Relaxed structures: La3Ni4Ga2

In La3Ni4Ga2, a fraction x of the Ga atoms was replaced by In. Every composition used one cell of 9 atoms with 2 of these sites, and the atoms and the lattice relaxed.

La3Ni4Ga2 (C2/m), relaxed in PBEsol (VASP):
{"group": "C2/m", "cell": {"a": 10.094, "b": 4.179, "c": 8.15, "beta": 98.44}, "sites": [["Ga", "4i", 0.1762, 0.5, 0.7872], ["La", "2a", 0, 0, 0], ["La", "4i", 0.1249, 0.5, 0.38], ["Ni", "4i", 0.084, 0, 0.6373], ["Ni", "4i", 0.2427, 0.5, 0.0872]]}
